Relaxed structures from a DFT study of Ir on Si's site in SiC (F-43m)

They can include metastable forms and reference structures, such as a clean host or a free molecule. Learned potentials proposed many of the starting structures, and made any amorphous part.

A periodic cell (C36IrSi35, charge -2, net moment 3 μB), relaxed in HSE06:
72
Lattice="0 -4.3567 8.7134 8.7134 0 4.3567 -4.3567 8.7134 0" pbc="T T T"
Ir 0.005 0.004 0.004
C -1.085 3.274 1.09
C 1.188 1.184 1.187
Si 2.181 0.004 2.179
Si 0.009 2.18 2.177
Si -2.177 4.357 2.174
Si 2.184 4.358 2.183
Si -0.001 6.539 2.178
C 1.093 -1.089 3.274
C -1.085 1.097 3.268
C 3.287 1.086 3.286
C 1.093 3.287 3.28
C -1.088 5.445 3.266
C 3.26 5.446 3.27
C 1.082 7.623 3.269
Si 0 0.009 4.347
Si 4.367 0.001 4.367
Si -2.174 2.176 4.36
Si 2.182 2.182 4.351
Si 6.537 2.182 4.353
Si 0.004 4.356 4.36
Si 4.351 4.37 4.356
Si -2.182 6.534 4.355
Si 2.179 6.539 4.365
C 3.269 -1.094 5.449
C 1.094 1.091 5.443
C -1.078 3.269 5.429
C 3.267 3.27 5.449
C -3.269 5.444 5.438
C 1.074 5.434 5.445
C 5.446 5.44 5.449
C 5.446 1.089 5.452
C 3.174 7.532 5.542
Si -0.006 -2.179 6.533
Si 2.178 -0.002 6.535
Si 6.541 -0.003 6.537
Si -0.004 2.178 6.532
Si 4.36 2.179 6.534
Si -2.185 4.351 6.534
Si 2.178 4.362 6.536
Si 0.005 6.532 6.539
Si 4.352 6.535 6.537
C -3.176 3.173 7.529
C 1.098 -1.091 7.621
C 5.429 -1.087 7.634
C -1.071 1.071 7.625
C 3.266 1.091 7.623
C 1.086 3.264 7.622
C 5.449 3.264 7.625
C -1.091 5.443 7.617
C 3.269 5.428 7.643
Si 2.18 -2.184 8.72
Si 6.532 -2.177 8.713
Si 0.009 -0.008 8.71
Si 4.359 -0.001 8.717
Si -2.181 2.177 8.707
Si 2.179 2.179 8.715
Si 4.355 4.348 8.721
Si -0.012 4.359 8.705
C 5.426 -3.271 9.786
C 3.278 -1.071 9.802
C 7.626 -1.072 9.782
C 1.092 1.087 9.804
C 5.444 1.078 9.785
C -1.085 3.263 9.8
C 3.264 3.259 9.803
Si 4.355 -2.174 10.892
Si 6.534 0.003 10.89
Si 4.361 2.174 10.894
Si 2.175 4.363 10.893
C 7.527 -3.173 11.885
C 5.43 -1.069 11.983

A periodic cell (C36IrSi35, charge -1), relaxed in HSE06:
72
Lattice="0 -4.3567 8.7134 8.7134 0 4.3567 -4.3567 8.7134 0" pbc="T T T"
Ir -4.354 8.712 0.003
C 1.231 1.135 1.131
C -1.093 3.26 1.088
Si 2.221 -0.006 2.179
Si 0.015 2.172 2.166
Si -2.183 4.354 2.179
Si -0.002 6.524 2.181
C 1.096 -1.086 3.258
C -1.086 1.088 3.256
C 3.284 1.095 3.288
C 1.097 3.274 3.264
C -1.096 5.439 3.269
C 3.259 5.463 3.274
C 1.058 7.617 3.266
Si 0.001 0.001 4.348
Si 0.003 4.346 4.348
Si 4.354 0.002 4.369
Si -2.17 2.181 4.351
Si 2.183 2.183 4.356
Si 6.497 2.187 4.367
Si 4.35 4.38 4.357
Si -2.186 6.531 4.357
Si 2.139 6.535 4.351
C 3.264 -1.094 5.447
C 1.095 1.087 5.439
C -1.074 3.261 5.426
C 3.264 3.28 5.447
C 1.078 5.427 5.442
C 5.451 5.455 5.447
C 5.418 1.101 5.458
C -3.268 5.438 5.451
C 3.133 7.586 5.491
Si -0.009 -2.189 6.542
Si 4.368 -2.174 6.532
Si 2.174 -0.006 6.535
Si 6.502 0.018 6.537
Si 0.003 2.172 6.531
Si 4.341 2.186 6.54
Si -2.143 4.362 6.528
Si 2.173 4.358 6.535
Si 4.35 6.544 6.531
C 1.099 -1.108 7.626
C 5.43 -1.08 7.64
C -1.065 1.063 7.624
C 3.258 1.089 7.627
C -3.13 3.219 7.579
C 1.091 3.259 7.623
C 5.439 3.267 7.628
C -1.063 5.447 7.61
C 3.262 5.442 7.63
Si 2.221 -2.18 8.704
Si 6.528 -2.174 8.713
Si 0.01 -0.02 8.714
Si 4.358 0.011 8.72
Si -2.138 2.169 8.718
Si 2.176 2.174 8.721
Si 0.002 4.355 8.703
Si 4.351 4.356 8.722
C 5.43 -3.264 9.784
C 3.282 -1.066 9.807
C 7.625 -1.085 9.794
C 1.089 1.079 9.805
C 5.457 1.095 9.797
C -1.061 3.256 9.804
C 3.26 3.268 9.814
Si 4.359 -2.17 10.893
Si 2.189 0.007 10.892
Si 6.539 0.004 10.894
Si 4.367 2.185 10.899
Si 2.137 4.35 10.892
C 7.485 -3.224 11.942
C 5.431 -1.059 11.982

A periodic cell (C36IrSi35, charge +2, net moment 1 μB), relaxed in DD-RSH-CAM:
72
Lattice="0 -4.3567 8.7134 8.7134 0 4.3567 -4.3567 8.7134 0" pbc="T T T"
C 1.129 1.1 1.125
C -1.096 3.265 1.086
Si 2.208 -0.039 2.214
Si -0.036 2.202 2.204
Si -2.19 4.346 2.186
Si 2.166 4.344 2.172
Si -0.007 6.511 2.176
C 1.078 -1.101 3.269
C -1.098 1.084 3.269
C 3.267 1.084 3.272
C 1.09 3.258 3.268
C -1.098 5.435 3.266
C 3.259 5.428 3.264
C 1.076 7.612 3.264
Si -0.008 4.346 4.346
Si 2.14 6.491 4.323
Si -0.006 -0.004 4.358
Si 4.347 -0.01 4.36
Si 2.173 2.167 4.361
Si 6.497 2.205 4.381
Si 4.343 4.341 4.359
Si -2.18 6.528 4.355
Ir 4.349 8.709 4.354
C 3.258 -1.095 5.442
C 1.08 1.081 5.441
C 5.432 1.085 5.443
C -1.089 3.256 5.433
C 3.258 3.26 5.443
C -3.28 5.439 5.436
C 5.436 5.429 5.444
C 1.083 5.44 5.45
C 3.219 7.604 5.481
Si 0.017 -2.152 6.502
Si 4.348 -2.176 6.526
Si 2.174 0.001 6.526
Si -0.001 2.172 6.529
Si 4.34 2.176 6.537
Si 2.17 4.342 6.533
Si -2.153 4.38 6.493
Si 6.489 0.024 6.566
Si 4.375 6.492 6.563
C 1.079 -1.091 7.619
C 5.426 -1.099 7.63
C -1.095 1.079 7.614
C 3.258 1.081 7.621
C -3.231 3.246 7.589
C 1.079 3.259 7.62
C 5.435 3.258 7.624
C -1.094 5.442 7.618
C 3.249 5.435 7.624
Si 2.198 -2.152 8.68
Si 6.522 -2.186 8.71
Si -0.004 -0.004 8.711
Si 4.338 -0.006 8.708
Si -2.157 2.132 8.739
Si 2.163 2.163 8.701
Si 6.522 2.179 8.711
Si -0.008 4.344 8.704
Si 4.348 4.345 8.707
C 5.427 -3.272 9.792
C 3.262 -1.094 9.807
C 7.607 -1.094 9.795
C 1.082 1.078 9.8
C 5.444 1.085 9.804
C -1.094 3.253 9.798
C 3.257 3.254 9.793
Si 2.132 4.317 10.85
Si 4.347 -2.19 10.889
Si 6.526 -0.007 10.891
Si 4.314 2.136 10.86
C 7.567 -3.257 11.934
C 5.433 -1.094 11.972

A periodic cell (C36IrSi35, charge +1), relaxed in DD-RSH-CAM:
72
Lattice="0 -4.3567 8.7134 8.7134 0 4.3567 -4.3567 8.7134 0" pbc="T T T"
C 1.135 1.137 1.134
C -1.096 3.265 1.085
Si 2.201 -0.022 2.201
Si -0.022 2.2 2.199
Si -2.185 4.349 2.181
Si -0.006 6.521 2.172
C 1.086 -1.096 3.266
C -1.098 1.086 3.262
C 3.27 1.089 3.271
C 1.088 3.27 3.271
C -1.096 5.439 3.263
C 3.259 5.435 3.262
C 1.078 7.615 3.261
Si -0.004 0.001 4.348
Si 2.145 6.502 4.331
Si 4.352 -0.005 4.356
Si 2.174 2.176 4.357
Si 6.501 2.201 4.37
Si -0.008 4.351 4.351
Si 4.346 4.353 4.355
Si -2.178 6.53 4.352
C 3.263 -1.095 5.44
C 1.084 1.084 5.436
C 5.434 1.087 5.442
C -1.091 3.253 5.431
C 3.261 3.265 5.442
C -3.274 5.44 5.434
C 1.078 5.435 5.445
C 5.441 5.435 5.444
C 3.218 7.575 5.485
Si 0.013 -2.156 6.5
Si 2.176 0 6.524
Si -0.001 2.171 6.526
Si 4.344 2.177 6.533
Si 2.17 4.346 6.53
Si -2.162 4.368 6.502
Si -0.007 6.532 6.525
Si 6.502 0.014 6.553
Si 4.37 6.502 6.558
C 1.086 -1.092 7.614
C 5.429 -1.101 7.622
C -1.087 1.074 7.612
C 3.259 1.084 7.616
C -3.231 3.215 7.574
C 1.079 3.259 7.618
C 5.437 3.26 7.62
C -1.096 5.44 7.615
C 3.255 5.43 7.627
Si 2.198 -2.157 8.69
Si 6.525 -2.185 8.707
Si -0.001 -0.008 8.708
Si 4.347 -0.004 8.704
Si -2.158 2.143 8.726
Si 2.167 2.167 8.701
Si 6.525 2.176 8.707
Si -0.01 4.347 8.702
Si 4.35 4.345 8.71
C 5.428 -3.27 9.79
C 3.269 -1.086 9.8
C 7.612 -1.087 9.785
C 1.083 1.08 9.796
C 5.441 1.078 9.79
C -1.094 3.257 9.798
C 3.256 3.256 9.792
Si 4.35 -2.181 10.887
Si 2.169 -0.008 10.884
Si 6.529 -0.004 10.883
Si 4.328 2.144 10.859
Si 2.144 4.331 10.86
C 7.569 -3.226 11.926
C 5.432 -1.084 11.971
Ir 4.354 4.355 13.066

A periodic cell (C36IrSi35, net moment 1 μB), relaxed in DD-RSH-CAM:
72
Lattice="0 -4.3567 8.7134 8.7134 0 4.3567 -4.3567 8.7134 0" pbc="T T T"
Ir -4.352 8.71 0.001
C 1.185 1.139 1.133
C -1.092 3.264 1.089
Si 2.214 -0.01 2.192
Si -0.001 2.187 2.184
Si -2.181 4.356 2.182
Si 0 6.525 2.179
C 1.094 -1.088 3.263
C -1.09 1.089 3.262
C 3.28 1.095 3.281
C 1.096 3.274 3.269
C -1.092 5.442 3.268
C 3.263 5.456 3.271
C 1.071 7.619 3.267
Si 0.002 0.004 4.35
Si 2.144 6.522 4.348
Si 4.356 0.001 4.366
Si -2.174 2.182 4.354
Si 2.182 2.183 4.359
Si 6.502 2.195 4.371
Si 0.003 4.351 4.35
Si 4.351 4.372 4.359
Si -2.178 6.533 4.357
C 3.267 -1.092 5.446
C 1.094 1.087 5.44
C -1.075 3.261 5.429
C 3.266 3.276 5.447
C -3.266 5.441 5.446
C 1.08 5.434 5.447
C 5.449 5.451 5.447
C 5.427 1.097 5.454
C 3.17 7.585 5.497
Si 0.005 -2.172 6.525
Si 4.363 -2.174 6.533
Si 2.179 0 6.533
Si 6.503 0.017 6.548
Si 0.006 2.174 6.53
Si 4.345 2.185 6.54
Si -2.147 4.365 6.517
Si 2.175 4.355 6.536
Si 4.359 6.526 6.548
C 1.097 -1.099 7.623
C 5.431 -1.086 7.637
C -1.07 1.07 7.621
C 3.262 1.09 7.626
C -3.166 3.219 7.572
C 1.089 3.262 7.624
C 5.442 3.267 7.627
C -1.074 5.446 7.615
C 3.261 5.439 7.633
Si 2.213 -2.168 8.7
Si 6.529 -2.175 8.713
Si 0.009 -0.013 8.714
Si 4.355 0.007 8.717
Si -2.142 2.16 8.721
Si 2.176 2.174 8.715
Si 0.001 4.354 8.706
Si 4.355 4.354 8.72
C 5.432 -3.263 9.791
C 3.278 -1.073 9.807
C 7.623 -1.083 9.792
C 1.09 1.082 9.803
C 5.454 1.089 9.797
C -1.073 3.259 9.803
C 3.262 3.266 9.808
Si 4.358 -2.17 10.894
Si 2.183 0.004 10.892
Si 6.538 0.002 10.892
Si 4.356 2.168 10.881
Si 2.144 4.346 10.88
C 7.53 -3.22 11.94
C 5.434 -1.067 11.982

A periodic cell (C36IrSi35, charge -1, net moment 2 μB), relaxed in DD-RSH-CAM:
72
Lattice="0 -4.3567 8.7134 8.7134 0 4.3567 -4.3567 8.7134 0" pbc="T T T"
C 1.187 1.183 1.13
C -1.092 3.279 1.09
Si 2.192 0 2.168
Si 0.005 2.192 2.168
Si -2.18 4.358 2.183
Si 0 6.532 2.182
C 1.089 -1.087 3.259
C -1.085 1.094 3.251
C 3.274 1.09 3.276
C 1.089 3.278 3.274
C -1.092 5.444 3.273
C 3.257 5.439 3.27
C 1.075 7.622 3.272
Si -0.002 0.007 4.343
Si 4.355 0.003 4.363
Si -2.175 2.176 4.353
Si 2.178 2.182 4.354
Si 6.515 2.202 4.365
Si -0.004 4.348 4.359
Si 4.347 4.366 4.359
Si -2.185 6.535 4.358
Si 2.157 6.518 4.352
C 3.265 -1.09 5.448
C 1.09 1.091 5.44
C 5.434 1.095 5.449
C -1.087 3.26 5.435
C 3.263 3.27 5.449
C 1.071 5.427 5.441
C 5.448 5.434 5.449
C -3.27 5.444 5.454
C 3.174 7.533 5.491
Si -0.002 -2.166 6.542
Si 2.178 0.005 6.534
Si 6.529 0 6.522
Si -0.001 2.175 6.536
Si 4.353 2.182 6.538
Si -2.172 4.352 6.544
Si 2.176 4.361 6.536
Si 0.006 6.533 6.532
Si 4.354 6.526 6.528
C 1.102 -1.085 7.622
C 5.438 -1.088 7.627
C -1.067 1.066 7.626
C 3.266 1.093 7.627
C -3.172 3.174 7.582
C 1.092 3.264 7.625
C 5.444 3.266 7.629
C -1.078 5.445 7.618
C 3.271 5.436 7.638
Ir 0.008 -4.35 8.712
Si 2.203 -2.165 8.702
Si 6.535 -2.177 8.711
Si 0.012 -0.007 8.713
Si 4.366 0.004 8.711
Si -2.158 2.156 8.722
Si 2.18 2.179 8.722
Si 0 4.358 8.707
Si 4.356 4.354 8.726
C 5.438 -3.267 9.794
C 3.286 -1.068 9.799
C 7.625 -1.078 9.786
C 1.093 1.085 9.807
C 5.451 1.086 9.79
C -1.074 3.26 9.8
C 3.27 3.263 9.819
Si 4.355 -2.172 10.89
Si 2.183 -0.004 10.891
Si 6.536 0.001 10.894
Si 4.361 2.161 10.901
Si 2.165 4.36 10.902
C 7.53 -3.17 11.937
C 5.425 -1.067 11.982

A periodic cell (C36IrSi35, charge +3, net moment 2 μB), relaxed in DD-RSH-CAM:
72
Lattice="0 -4.3567 8.7134 8.7134 0 4.3567 -4.3567 8.7134 0" pbc="T T T"
Ir -4.356 8.712 0.001
C 1.101 1.133 1.118
C -1.09 3.272 1.09
Si 2.217 -0.029 2.211
Si -0.035 2.214 2.218
Si 2.169 4.347 2.174
Si -2.181 4.352 2.19
Si 0.003 6.517 2.176
C 1.098 -1.086 3.273
C -1.096 1.092 3.271
C 3.27 1.1 3.268
C 1.094 3.271 3.275
C -1.081 5.445 3.27
C 3.259 5.437 3.265
C 1.083 7.629 3.265
Si 2.142 6.5 4.322
Si 0.005 0.007 4.356
Si 4.355 0.002 4.36
Si 2.182 2.178 4.365
Si 6.495 2.21 4.388
Si -0.001 4.349 4.355
Si 4.352 4.355 4.362
Si -2.162 6.535 4.357
C 3.275 -1.084 5.445
C 1.091 1.091 5.443
C 5.437 1.097 5.45
C -1.086 3.261 5.443
C 3.267 3.274 5.444
C -3.259 5.446 5.439
C 5.451 5.441 5.45
C 1.095 5.449 5.452
C 3.258 7.591 5.48
Si 4.363 -2.173 6.527
Si 0.039 -2.138 6.49
Si 2.188 0.009 6.526
Si 0.006 2.173 6.532
Si 4.346 2.186 6.543
Si 2.182 4.348 6.539
Si -2.145 4.385 6.505
Si 6.498 0.03 6.563
Si 4.394 6.495 6.58
C 1.097 -1.081 7.619
C 5.444 -1.091 7.628
C -1.087 1.089 7.619
C 3.267 1.093 7.625
C -3.257 3.232 7.596
C 1.085 3.269 7.621
C 5.445 3.27 7.629
C 3.263 5.443 7.633
C -1.08 5.451 7.62
Si 6.537 -2.179 8.715
Si 2.214 -2.148 8.679
Si 0.003 -0.006 8.712
Si 4.347 -0.003 8.709
Si -2.142 2.141 8.747
Si 2.168 2.17 8.703
Si 6.524 2.18 8.717
Si 4.358 4.349 8.716
Si 0.005 4.352 8.708
C 5.442 -3.256 9.802
C 3.268 -1.085 9.807
C 7.623 -1.079 9.794
C 1.086 1.087 9.797
C 5.449 1.086 9.804
C -1.082 3.27 9.803
C 3.259 3.269 9.799
Si 4.357 -2.176 10.894
Si 6.537 -0.002 10.891
Si 4.313 2.134 10.852
Si 2.14 4.327 10.857
C 7.621 -3.228 11.95
C 5.445 -1.082 11.977

A periodic cell (C36IrSi35, charge -3, net moment 2 μB), relaxed in DD-RSH-CAM:
72
Lattice="0 -4.3567 8.7134 8.7134 0 4.3567 -4.3567 8.7134 0" pbc="T T T"
Ir 0.004 0.012 0.005
C -1.085 3.272 1.089
C 1.21 1.181 1.183
Si 2.185 0.004 2.172
Si 0.014 2.17 2.166
Si -2.177 4.356 2.174
Si 2.186 4.359 2.182
Si -0.002 6.537 2.18
C 1.094 -1.09 3.271
C -1.082 1.096 3.264
C 3.286 1.086 3.289
C 1.091 3.287 3.276
C -1.09 5.444 3.267
C 3.256 5.449 3.271
C 1.075 7.623 3.269
Si 0 0.008 4.346
Si 2.181 2.183 4.349
Si 4.364 0.003 4.369
Si -2.171 2.174 4.36
Si 6.536 2.178 4.353
Si 0.001 4.354 4.359
Si 4.351 4.375 4.354
Si -2.186 6.531 4.357
Si 2.175 6.544 4.364
C 1.094 1.092 5.44
C -1.08 3.271 5.43
C 3.266 3.273 5.448
C -3.271 5.44 5.44
C 1.072 5.432 5.44
C 3.267 -1.096 5.451
C 5.442 1.091 5.452
C 5.447 5.441 5.451
C 3.154 7.531 5.537
Si -0.008 -2.191 6.545
Si 2.174 -0.002 6.536
Si 6.543 0 6.528
Si -0.006 2.177 6.532
Si 4.358 2.178 6.533
Si -2.187 4.353 6.547
Si 2.176 4.365 6.534
Si 0.009 6.53 6.54
Si 4.347 6.543 6.528
C -3.159 3.172 7.535
C 1.099 -1.095 7.621
C 5.431 -1.081 7.635
C -1.068 1.069 7.627
C 3.264 1.09 7.622
C 1.088 3.263 7.621
C 5.447 3.262 7.626
C -1.083 5.443 7.616
C 3.27 5.43 7.64
Si 2.181 -2.194 8.716
Si 6.532 -2.175 8.712
Si 0.012 -0.008 8.709
Si 4.361 0.003 8.717
Si -2.178 2.179 8.706
Si 2.179 2.177 8.715
Si -0.009 4.361 8.702
Si 4.353 4.35 8.721
C 5.427 -3.271 9.783
C 3.277 -1.067 9.801
C 7.627 -1.075 9.785
C 1.092 1.086 9.806
C 5.444 1.082 9.785
C -1.077 3.261 9.8
C 3.263 3.258 9.806
Si 4.355 -2.174 10.891
Si 6.535 0.006 10.892
Si 4.365 2.18 10.906
Si 2.173 4.363 10.9
C 7.507 -3.176 11.889
C 5.432 -1.064 11.983

A periodic cell (C36IrSi35, charge -2, net moment 3 μB), relaxed in DD-RSH-CAM:
72
Lattice="0 -4.3567 8.7134 8.7134 0 4.3567 -4.3567 8.7134 0" pbc="T T T"
Ir 0.005 0.005 0.003
C -1.084 3.273 1.089
C 1.188 1.184 1.187
Si 2.181 0.005 2.179
Si 0.01 2.18 2.177
Si -2.176 4.357 2.173
Si 2.184 4.359 2.183
Si -0.001 6.539 2.178
C 1.092 -1.089 3.273
C -1.084 1.097 3.267
C 3.287 1.085 3.287
C 1.093 3.287 3.28
C -1.088 5.445 3.266
C 3.261 5.448 3.27
C 1.083 7.623 3.27
Si 0 0.009 4.347
Si 4.366 0.001 4.367
Si -2.174 2.176 4.36
Si 2.182 2.183 4.352
Si 6.537 2.182 4.352
Si 0.004 4.356 4.36
Si 4.351 4.37 4.356
Si -2.182 6.533 4.355
Si 2.178 6.539 4.366
C 3.268 -1.095 5.449
C 1.094 1.091 5.443
C -1.078 3.269 5.429
C 3.267 3.27 5.449
C -3.27 5.443 5.438
C 1.074 5.434 5.445
C 5.446 5.441 5.449
C 5.447 1.089 5.452
C 3.174 7.533 5.542
Si -0.007 -2.178 6.532
Si 2.178 -0.002 6.536
Si 6.541 -0.004 6.537
Si -0.004 2.178 6.531
Si 4.36 2.178 6.534
Si -2.184 4.35 6.534
Si 2.178 4.362 6.536
Si 0.004 6.531 6.539
Si 4.351 6.535 6.537
C -3.176 3.173 7.528
C 1.098 -1.093 7.621
C 5.429 -1.087 7.634
C -1.071 1.071 7.625
C 3.266 1.09 7.623
C 1.086 3.264 7.622
C 5.449 3.264 7.625
C -1.092 5.442 7.617
C 3.269 5.428 7.642
Si 2.181 -2.184 8.72
Si 6.532 -2.177 8.713
Si 0.01 -0.008 8.71
Si 4.359 -0.001 8.717
Si -2.181 2.177 8.706
Si 2.179 2.18 8.715
Si 4.355 4.348 8.721
Si -0.012 4.359 8.705
C 5.426 -3.271 9.786
C 3.277 -1.07 9.803
C 7.626 -1.072 9.782
C 1.092 1.088 9.804
C 5.443 1.078 9.784
C -1.085 3.263 9.8
C 3.265 3.26 9.804
Si 4.355 -2.174 10.892
Si 6.534 0.003 10.89
Si 4.362 2.174 10.893
Si 2.175 4.364 10.893
C 7.526 -3.173 11.885
C 5.431 -1.069 11.983

A periodic cell (C36IrSi35, charge -1), relaxed in DD-RSH-CAM:
72
Lattice="0 -4.3567 8.7134 8.7134 0 4.3567 -4.3567 8.7134 0" pbc="T T T"
Ir 0.003 0 0.003
C 1.23 1.135 1.13
C -1.094 3.259 1.088
Si 2.221 -0.007 2.179
Si 0.014 2.173 2.167
Si -2.183 4.354 2.179
Si -0.002 6.524 2.18
C 1.096 -1.086 3.258
C -1.086 1.088 3.256
C 3.283 1.095 3.288
C 1.096 3.274 3.264
C -1.095 5.439 3.269
C 3.258 5.463 3.274
C 1.058 7.616 3.266
Si 0.002 0.001 4.348
Si 0.003 4.347 4.348
Si 4.354 0.002 4.369
Si -2.17 2.181 4.351
Si 2.183 2.183 4.357
Si 6.497 2.187 4.367
Si 4.351 4.38 4.357
Si -2.185 6.531 4.357
Si 2.14 6.535 4.351
C 3.264 -1.094 5.447
C 1.095 1.087 5.439
C -1.074 3.261 5.426
C 3.264 3.28 5.447
C 1.079 5.427 5.442
C 5.451 5.455 5.446
C 5.418 1.101 5.458
C -3.267 5.438 5.451
C 3.135 7.587 5.49
Si -0.008 -2.189 6.542
Si 4.369 -2.174 6.532
Si 2.175 -0.006 6.535
Si 6.503 0.018 6.537
Si 0.003 2.172 6.531
Si 4.341 2.186 6.54
Si -2.144 4.362 6.529
Si 2.173 4.358 6.535
Si 4.351 6.544 6.532
C 1.099 -1.108 7.626
C 5.431 -1.08 7.64
C -1.066 1.063 7.624
C 3.258 1.089 7.627
C -3.132 3.22 7.58
C 1.091 3.259 7.623
C 5.439 3.267 7.628
C -1.063 5.447 7.61
C 3.262 5.442 7.63
Si 2.22 -2.181 8.703
Si 6.528 -2.173 8.713
Si 0.01 -0.02 8.714
Si 4.358 0.011 8.72
Si -2.138 2.169 8.719
Si 2.176 2.173 8.721
Si 0.002 4.355 8.702
Si 4.351 4.356 8.722
C 5.431 -3.264 9.784
C 3.281 -1.067 9.807
C 7.624 -1.085 9.794
C 1.089 1.079 9.805
C 5.457 1.095 9.798
C -1.061 3.256 9.804
C 3.26 3.267 9.814
Si 4.359 -2.17 10.893
Si 2.188 0.007 10.892
Si 6.539 0.004 10.894
Si 4.366 2.184 10.898
Si 2.138 4.349 10.892
C 7.486 -3.225 11.942
C 5.432 -1.059 11.982
